Relaxed structures: La5As4Bi

Films of La5As4Bi with (110) faces were cut to different thicknesses. Each has the bulk's composition, and bare surfaces. Indices refer to the conventional cell of the ordered crystal (I4/mmm). On the cubic axes of the simpler crystal in which As and Bi aren't told apart, (110) is of the type {100}. The in-plane lattice was held at the bulk's, and all atoms relaxed.

The (110) surface of La5As4Bi (I4/mmm), 6.2 Å film, relaxed in r2SCAN:
20
Lattice="16.0313 0.0011 0 -1.2399 6.181 0 0 0 16.106" pbc="T T F"
Bi 0 0 6.179
As 6.213 1.246 6.541
As 8.578 4.936 6.541
La 3.217 0.645 6.592
La 9.235 1.853 6.592
As 12.296 2.467 6.568
La -0.62 3.09 6.554
As 2.496 3.716 6.568
La 5.556 4.33 6.592
La 11.575 5.537 6.592
As 3.116 0.625 9.538
La 6.176 1.239 9.514
La 12.195 2.446 9.514
La 2.597 3.736 9.514
La 8.615 4.943 9.514
As 11.676 5.557 9.538
La 0 0 9.552
As 9.198 1.845 9.565
As 5.593 4.337 9.565
Bi -0.62 3.09 9.927

The (110) surface of La5As4Bi (I4/mmm), 6.2 Å film, relaxed in PBEsol:
20
Lattice="15.7916 0.0001 0 -1.2218 6.0905 0 0 0 16.106" pbc="T T F"
Bi 0 0 6.214
La 3.172 0.636 6.605
As 6.123 1.228 6.563
La 9.099 1.825 6.601
As 12.125 2.432 6.582
La -0.611 3.045 6.565
As 2.445 3.658 6.582
La 5.471 4.265 6.601
As 8.447 4.862 6.563
La 11.398 5.454 6.605
La 0 0 9.541
As 3.056 0.613 9.524
La 6.082 1.22 9.505
As 9.058 1.817 9.543
La 12.009 2.409 9.501
La 2.561 3.682 9.501
As 5.512 4.273 9.543
La 8.488 4.871 9.505
As 11.514 5.478 9.524
Bi -0.611 3.045 9.892

The (110) surface of La5As4Bi (I4/mmm), 9.3 Å film, relaxed in r2SCAN:
30
Lattice="16.0313 0.0011 0 -1.2399 6.181 0 0 0 19.2119" pbc="T T F"
Bi 0 0 6.18
La -0.62 3.09 6.393
As 6.209 1.245 6.543
As 12.272 2.462 6.537
As 2.519 3.72 6.537
As 8.583 4.937 6.543
La 3.229 0.648 6.598
La 9.238 1.853 6.6
La 5.553 4.329 6.6
La 11.562 5.534 6.598
La 0 0 9.606
As 3.101 0.622 9.606
La 6.186 1.241 9.606
As 9.21 1.848 9.606
La 12.223 2.452 9.606
Bi -0.62 3.09 9.606
La 2.569 3.73 9.606
As 5.581 4.335 9.606
La 8.606 4.941 9.606
As 11.69 5.56 9.606
La 3.229 0.648 12.614
La 9.238 1.853 12.612
La 5.553 4.329 12.612
La 11.562 5.534 12.614
As 6.209 1.245 12.669
As 12.272 2.462 12.675
As 2.519 3.72 12.675
As 8.583 4.937 12.669
La -0.62 3.09 12.819
Bi 0 0 13.032

The (110) surface of La5As4Bi (I4/mmm), 9.3 Å film, relaxed in PBEsol:
30
Lattice="15.7916 0.0001 0 -1.2218 6.0905 0 0 0 19.2119" pbc="T T F"
Bi 0 0 6.25
La -0.611 3.045 6.434
La 3.182 0.638 6.637
As 6.119 1.227 6.585
La 9.102 1.826 6.637
As 12.106 2.429 6.576
As 2.464 3.662 6.576
La 5.468 4.265 6.637
As 8.451 4.863 6.585
La 11.388 5.452 6.637
La 0 0 9.606
As 3.05 0.612 9.606
La 6.091 1.222 9.606
As 9.072 1.82 9.606
La 12.039 2.415 9.606
Bi -0.611 3.045 9.606
La 2.531 3.675 9.606
As 5.498 4.271 9.606
La 8.479 4.869 9.606
As 11.52 5.479 9.606
La 3.182 0.638 12.575
As 6.119 1.227 12.627
La 9.102 1.826 12.575
As 12.106 2.429 12.636
As 2.464 3.662 12.636
La 5.468 4.265 12.575
As 8.451 4.863 12.627
La 11.388 5.452 12.575
La -0.611 3.045 12.778
Bi 0 0 12.962

The (110) surface of La5As4Bi (I4/mmm), 12.4 Å film, relaxed in r2SCAN:
40
Lattice="16.0313 0.0011 0 -1.2399 6.181 0 0 0 22.3179" pbc="T T F"
Bi 0 0 6.058
La -0.62 3.09 6.345
As 6.213 1.246 6.546
As 12.272 2.462 6.537
As 2.519 3.72 6.537
As 8.578 4.936 6.546
La 3.234 0.649 6.582
La 9.235 1.853 6.6
La 5.557 4.33 6.6
La 11.557 5.533 6.582
La 0 0 9.487
As 3.112 0.624 9.582
La 6.177 1.239 9.608
As 9.21 1.848 9.609
La 12.217 2.451 9.588
Bi -0.62 3.09 9.572
La 2.575 3.731 9.588
As 5.581 4.334 9.609
La 8.614 4.943 9.608
As 11.68 5.558 9.582
Bi 0 0 12.746
La 3.195 0.641 12.73
As 6.201 1.244 12.708
La 9.234 1.852 12.71
As 12.3 2.467 12.736
As 2.492 3.715 12.736
La 5.557 4.33 12.71
As 8.59 4.938 12.708
La 11.597 5.541 12.73
La -0.62 3.09 12.831
La 6.177 1.239 15.718
La 12.177 2.443 15.736
La 2.614 3.739 15.736
La 8.615 4.943 15.718
As 3.139 0.63 15.78
As 9.198 1.845 15.771
As 5.593 4.337 15.771
As 11.652 5.552 15.78
La 0 0 15.973
Bi -0.62 3.09 16.26

The (110) surface of La5As4Bi (I4/mmm), 12.4 Å film, relaxed in PBEsol:
40
Lattice="15.7916 0.0001 0 -1.2218 6.0905 0 0 0 22.3179" pbc="T T F"
Bi 0 0 6.137
La -0.611 3.045 6.41
La 3.185 0.639 6.644
As 6.123 1.228 6.61
As 12.109 2.429 6.598
As 2.461 3.661 6.598
As 8.447 4.862 6.61
La 11.384 5.452 6.644
La 9.099 1.825 6.657
La 5.471 4.265 6.657
La 0 0 9.51
As 3.057 0.613 9.606
La 6.083 1.22 9.636
As 9.071 1.82 9.63
La 12.032 2.414 9.618
Bi -0.611 3.045 9.602
La 2.537 3.677 9.618
As 5.498 4.271 9.63
La 8.487 4.87 9.636
As 11.512 5.477 9.606
Bi 0 0 12.716
La 3.148 0.632 12.7
As 6.109 1.226 12.688
La 9.097 1.825 12.682
As 12.123 2.432 12.711
As 2.446 3.659 12.711
La 5.472 4.266 12.682
As 8.46 4.865 12.688
La 11.421 5.459 12.7
La -0.611 3.045 12.807
As 3.072 0.616 15.719
La 6.082 1.22 15.66
As 9.057 1.817 15.708
La 11.995 2.406 15.674
La 2.575 3.684 15.674
As 5.512 4.274 15.708
La 8.488 4.871 15.66
As 11.498 5.474 15.719
La 0 0 15.908
Bi -0.611 3.045 16.181
